Relaxed structures: Sr2HFCl2

In Sr2HFCl2, one Cl atom in 16 was replaced by S or Se. All runs used one cell of 48 atoms, in which the atoms and the lattice relaxed.

Sr2HFCl2 (P-4m2), relaxed in HSE06:
{"group": "P-4m2", "cell": {"a": 4.131, "c": 6.977}, "sites": [["Cl", "2g", 0, 0.5, 0.3529], ["F", "1b", 0.5, 0.5, 0], ["H", "1a", 0, 0, 0], ["Sr", "2g", 0, 0.5, 0.8004]]}

Sr2HFCl2 (P-4m2), relaxed in PBEsol:
{"group": "P-4m2", "cell": {"a": 4.076, "c": 6.865}, "sites": [["Cl", "2g", 0, 0.5, 0.3531], ["F", "1b", 0.5, 0.5, 0], ["H", "1a", 0, 0, 0], ["Sr", "2g", 0, 0.5, 0.7988]]}

Sr2HFCl2 (P-4m2), relaxed in r2SCAN+D3(BJ)-ATM:
{"group": "P-4m2", "cell": {"a": 4.102, "c": 6.921}, "sites": [["Cl", "2g", 0, 0.5, 0.3529], ["F", "1b", 0.5, 0.5, 0], ["H", "1a", 0, 0, 0], ["Sr", "2g", 0, 0.5, 0.7994]]}

Sr2HFCl2 (P-4m2), relaxed in PBE0:
{"group": "P-4m2", "cell": {"a": 4.128, "c": 6.969}, "sites": [["Cl", "2g", 0, 0.5, 0.353], ["F", "1b", 0.5, 0.5, 0], ["H", "1a", 0, 0, 0], ["Sr", "2g", 0, 0.5, 0.8003]]}

S substituting for Cl in Sr2HFCl2 (P-4m2), 1 in 16, spin-polarized, relaxed in HSE06:
{"group": "Fmm2", "cell": {"a": 16.5, "b": 16.536, "c": 14.016}, "sites": [["Cl", "4a", 0, 0, 0.9486], ["Cl", "8b", 0.25, 0.25, 0.4474], ["Cl", "8c", 0, 0.2488, 0.9479], ["Cl", "8d", 0.2498, 0, 0.949], ["Cl", "16e", 0.1233, 0.123, 0.3012], ["Cl", "16e", 0.1258, 0.1246, 0.8013], ["F", "8c", 0, 0.125, 0.1232], ["F", "8c", 0, 0.1269, 0.628], ["F", "16e", 0.25, 0.1248, 0.6252], ["H", "8d", 0.1223, 0, 0.6241], ["H", "8d", 0.1252, 0, 0.1235], ["H", "16e", 0.1253, 0.249, 0.1253], ["S", "4a", 0, 0, 0.4637], ["Sr", "4a", 0, 0, 0.2192], ["Sr", "4a", 0, 0, 0.7269], ["Sr", "8b", 0.25, 0.25, 0.2243], ["Sr", "8c", 0, 0.2492, 0.2248], ["Sr", "8d", 0.2496, 0, 0.2246], ["Sr", "16e", 0.1245, 0.1258, 0.5247], ["Sr", "16e", 0.1256, 0.125, 0.0243]]}

S substituting for Cl in Sr2HFCl2 (P-4m2), 1 in 16, spin-polarized, relaxed in PBEsol:
{"group": "Fmm2", "cell": {"a": 16.282, "b": 16.339, "c": 13.737}, "sites": [["Cl", "4a", 0, 0, 0.9486], ["Cl", "8b", 0.25, 0.25, 0.4474], ["Cl", "8c", 0, 0.2479, 0.9476], ["Cl", "8d", 0.2496, 0, 0.4493], ["Cl", "16e", 0.1245, 0.1244, 0.3009], ["Cl", "16e", 0.1258, 0.1237, 0.801], ["F", "8c", 0, 0.1243, 0.1247], ["F", "8c", 0, 0.1277, 0.6284], ["F", "16e", 0.2493, 0.1243, 0.6249], ["H", "8d", 0.121, 0, 0.6222], ["H", "8d", 0.1249, 0, 0.1252], ["H", "16e", 0.1251, 0.2488, 0.125], ["S", "4a", 0, 0, 0.463], ["Sr", "4a", 0, 0, 0.2258], ["Sr", "4a", 0, 0, 0.7273], ["Sr", "8b", 0.25, 0.25, 0.2244], ["Sr", "8c", 0, 0.2491, 0.2257], ["Sr", "8d", 0.2492, 0, 0.2259], ["Sr", "16e", 0.1235, 0.126, 0.5224], ["Sr", "16e", 0.1254, 0.1244, 0.0243]]}

S substituting for Cl in Sr2HFCl2 (P-4m2), 1 in 16, spin-polarized, relaxed in r2SCAN:
{"group": "Fmm2", "cell": {"a": 16.46, "b": 16.503, "c": 13.945}, "sites": [["Cl", "4a", 0, 0, 0.9488], ["Cl", "8b", 0.25, 0.25, 0.4477], ["Cl", "8c", 0, 0.2484, 0.948], ["Cl", "8d", 0.2499, 0, 0.9492], ["Cl", "16e", 0.124, 0.1238, 0.301], ["Cl", "16e", 0.1257, 0.1243, 0.801], ["F", "8c", 0, 0.1247, 0.124], ["F", "8c", 0, 0.127, 0.6279], ["F", "16e", 0.2497, 0.1246, 0.6251], ["H", "8d", 0.122, 0, 0.6235], ["H", "8d", 0.1251, 0, 0.1244], ["H", "16e", 0.1252, 0.249, 0.1252], ["S", "4a", 0, 0, 0.4625], ["Sr", "4a", 0, 0, 0.2219], ["Sr", "4a", 0, 0, 0.7269], ["Sr", "8b", 0.25, 0.25, 0.2244], ["Sr", "8c", 0, 0.2493, 0.2251], ["Sr", "8d", 0.2495, 0, 0.225], ["Sr", "16e", 0.1243, 0.126, 0.5238], ["Sr", "16e", 0.1255, 0.1248, 0.0244]]}

S substituting for Cl in Sr2HFCl2 (P-4m2), 1 in 16, spin-polarized, relaxed in r2SCAN+D3(BJ)-ATM:
{"group": "Fmm2", "cell": {"a": 16.391, "b": 16.436, "c": 13.872}, "sites": [["Cl", "4a", 0, 0, 0.9487], ["Cl", "8b", 0.25, 0.25, 0.4476], ["Cl", "8c", 0, 0.2484, 0.9479], ["Cl", "8d", 0.2499, 0, 0.9491], ["Cl", "16e", 0.1241, 0.1239, 0.301], ["Cl", "16e", 0.1257, 0.1244, 0.8011], ["F", "8c", 0, 0.1248, 0.1241], ["F", "8c", 0, 0.1269, 0.6278], ["F", "16e", 0.2497, 0.1246, 0.6251], ["H", "8d", 0.122, 0, 0.6233], ["H", "8d", 0.1251, 0, 0.1245], ["H", "16e", 0.1252, 0.249, 0.1252], ["S", "4a", 0, 0, 0.4619], ["Sr", "4a", 0, 0, 0.223], ["Sr", "4a", 0, 0, 0.7272], ["Sr", "8b", 0.25, 0.25, 0.2246], ["Sr", "8c", 0, 0.2493, 0.2253], ["Sr", "8d", 0.2495, 0, 0.2253], ["Sr", "16e", 0.1243, 0.126, 0.5236], ["Sr", "16e", 0.1254, 0.1248, 0.0243]]}

S substituting for Cl in Sr2HFCl2 (P-4m2), 1 in 16, spin-polarized, relaxed in PBE0:
{"group": "Fmm2", "cell": {"a": 16.489, "b": 16.524, "c": 14.001}, "sites": [["Cl", "4a", 0, 0, 0.9486], ["Cl", "8b", 0.25, 0.25, 0.4474], ["Cl", "8c", 0, 0.2489, 0.9479], ["Cl", "8d", 0.2498, 0, 0.9489], ["Cl", "16e", 0.1233, 0.1231, 0.3013], ["Cl", "16e", 0.1258, 0.1246, 0.8014], ["F", "8c", 0, 0.125, 0.1232], ["F", "8c", 0, 0.1268, 0.628], ["F", "16e", 0.25, 0.1248, 0.6252], ["H", "8d", 0.1224, 0, 0.6241], ["H", "8d", 0.1252, 0, 0.1235], ["H", "16e", 0.1253, 0.249, 0.1253], ["S", "4a", 0, 0, 0.4635], ["Sr", "4a", 0, 0, 0.219], ["Sr", "4a", 0, 0, 0.727], ["Sr", "8b", 0.25, 0.25, 0.2244], ["Sr", "8c", 0, 0.2492, 0.2249], ["Sr", "8d", 0.2496, 0, 0.2246], ["Sr", "16e", 0.1245, 0.1258, 0.5247], ["Sr", "16e", 0.1256, 0.125, 0.0242]]}

Se substituting for Cl in Sr2HFCl2 (P-4m2), 1 in 16, spin-polarized, relaxed in HSE06:
{"group": "Fmm2", "cell": {"a": 16.536, "b": 16.573, "c": 14.029}, "sites": [["Cl", "4a", 0, 0, 0.9488], ["Cl", "8b", 0.25, 0.25, 0.4477], ["Cl", "8c", 0, 0.2484, 0.948], ["Cl", "8d", 0.2494, 0, 0.9492], ["Cl", "16e", 0.1241, 0.1239, 0.3005], ["Cl", "16e", 0.1259, 0.1246, 0.8012], ["F", "8c", 0, 0.125, 0.1231], ["F", "8c", 0, 0.1274, 0.6283], ["F", "16e", 0.2498, 0.1249, 0.1254], ["H", "8d", 0.1222, 0, 0.6238], ["H", "8d", 0.1252, 0, 0.1235], ["H", "16e", 0.1255, 0.2486, 0.1255], ["Se", "4a", 0, 0, 0.4596], ["Sr", "4a", 0, 0, 0.2176], ["Sr", "4a", 0, 0, 0.7266], ["Sr", "8b", 0.25, 0.25, 0.2248], ["Sr", "8c", 0, 0.2491, 0.2251], ["Sr", "8d", 0.2495, 0, 0.2248], ["Sr", "16e", 0.1255, 0.1248, 0.0244], ["Sr", "16e", 0.1257, 0.1273, 0.5257]]}

Se substituting for Cl in Sr2HFCl2 (P-4m2), 1 in 16, spin-polarized, relaxed in PBEsol:
{"group": "Fmm2", "cell": {"a": 16.318, "b": 16.376, "c": 13.759}, "sites": [["Cl", "4a", 0, 0, 0.9487], ["Cl", "8b", 0.25, 0.25, 0.4476], ["Cl", "8c", 0, 0.2477, 0.9478], ["Cl", "8d", 0.25, 0, 0.4495], ["Cl", "16e", 0.1249, 0.1248, 0.3005], ["Cl", "16e", 0.1259, 0.1238, 0.8009], ["F", "8c", 0, 0.1245, 0.1241], ["F", "8c", 0, 0.128, 0.6286], ["F", "16e", 0.2498, 0.1246, 0.6252], ["H", "8d", 0.1212, 0, 0.6221], ["H", "8d", 0.125, 0, 0.1246], ["H", "16e", 0.1253, 0.2484, 0.1253], ["Se", "4a", 0, 0, 0.4595], ["Sr", "4a", 0, 0, 0.2225], ["Sr", "4a", 0, 0, 0.7272], ["Sr", "8b", 0.25, 0.25, 0.225], ["Sr", "8c", 0, 0.2489, 0.226], ["Sr", "8d", 0.2492, 0, 0.226], ["Sr", "16e", 0.125, 0.1277, 0.5237], ["Sr", "16e", 0.1254, 0.1244, 0.0241]]}

Se substituting for Cl in Sr2HFCl2 (P-4m2), 1 in 16, spin-polarized, relaxed in r2SCAN:
{"group": "Fmm2", "cell": {"a": 16.496, "b": 16.54, "c": 13.959}, "sites": [["Cl", "4a", 0, 0, 0.9491], ["Cl", "8b", 0.25, 0.25, 0.4479], ["Cl", "8c", 0, 0.2481, 0.9482], ["Cl", "8d", 0.2496, 0, 0.9494], ["Cl", "16e", 0.1246, 0.1245, 0.3003], ["Cl", "16e", 0.1257, 0.1243, 0.8009], ["F", "8c", 0, 0.1248, 0.1237], ["F", "8c", 0, 0.1275, 0.6281], ["F", "16e", 0.2499, 0.1248, 0.1253], ["H", "8d", 0.1221, 0, 0.6234], ["H", "8d", 0.1251, 0, 0.1241], ["H", "16e", 0.1254, 0.2486, 0.1254], ["Se", "4a", 0, 0, 0.459], ["Sr", "4a", 0, 0, 0.2198], ["Sr", "4a", 0, 0, 0.7266], ["Sr", "8b", 0.25, 0.25, 0.2249], ["Sr", "8c", 0, 0.2491, 0.2254], ["Sr", "8d", 0.2494, 0, 0.2252], ["Sr", "16e", 0.1254, 0.1247, 0.0244], ["Sr", "16e", 0.1255, 0.1275, 0.5249]]}

Se substituting for Cl in Sr2HFCl2 (P-4m2), 1 in 16, spin-polarized, relaxed in r2SCAN+D3(BJ)-ATM:
{"group": "Fmm2", "cell": {"a": 16.427, "b": 16.473, "c": 13.886}, "sites": [["Cl", "4a", 0, 0, 0.9489], ["Cl", "8b", 0.25, 0.25, 0.4478], ["Cl", "8c", 0, 0.2481, 0.9481], ["Cl", "8d", 0.2497, 0, 0.9493], ["Cl", "16e", 0.1247, 0.1245, 0.3004], ["Cl", "16e", 0.1257, 0.1243, 0.801], ["F", "8c", 0, 0.1248, 0.1238], ["F", "8c", 0, 0.1274, 0.6281], ["F", "16e", 0.2499, 0.1248, 0.1253], ["H", "8d", 0.1222, 0, 0.6233], ["H", "8d", 0.1251, 0, 0.1242], ["H", "16e", 0.1254, 0.2486, 0.1254], ["Se", "4a", 0, 0, 0.4586], ["Sr", "4a", 0, 0, 0.2204], ["Sr", "4a", 0, 0, 0.7268], ["Sr", "8b", 0.25, 0.25, 0.2251], ["Sr", "8c", 0, 0.2491, 0.2256], ["Sr", "8d", 0.2494, 0, 0.2254], ["Sr", "16e", 0.1254, 0.1247, 0.0242], ["Sr", "16e", 0.1256, 0.1276, 0.5246]]}

Se substituting for Cl in Sr2HFCl2 (P-4m2), 1 in 16, spin-polarized, relaxed in PBE0:
{"group": "Fmm2", "cell": {"a": 16.525, "b": 16.56, "c": 14.015}, "sites": [["Cl", "4a", 0, 0, 0.9487], ["Cl", "8b", 0.25, 0.25, 0.4477], ["Cl", "8c", 0, 0.2484, 0.9481], ["Cl", "8d", 0.2494, 0, 0.9491], ["Cl", "16e", 0.1241, 0.1239, 0.3005], ["Cl", "16e", 0.1259, 0.1246, 0.8012], ["F", "8c", 0, 0.125, 0.1231], ["F", "8c", 0, 0.1273, 0.6283], ["F", "16e", 0.2497, 0.125, 0.1254], ["H", "8d", 0.1224, 0, 0.6239], ["H", "8d", 0.1252, 0, 0.1234], ["H", "16e", 0.1255, 0.2486, 0.1255], ["Se", "4a", 0, 0, 0.4595], ["Sr", "4a", 0, 0, 0.2174], ["Sr", "4a", 0, 0, 0.7267], ["Sr", "8b", 0.25, 0.25, 0.2249], ["Sr", "8c", 0, 0.2491, 0.2251], ["Sr", "8d", 0.2495, 0, 0.2248], ["Sr", "16e", 0.1255, 0.1249, 0.0243], ["Sr", "16e", 0.1258, 0.1273, 0.5257]]}
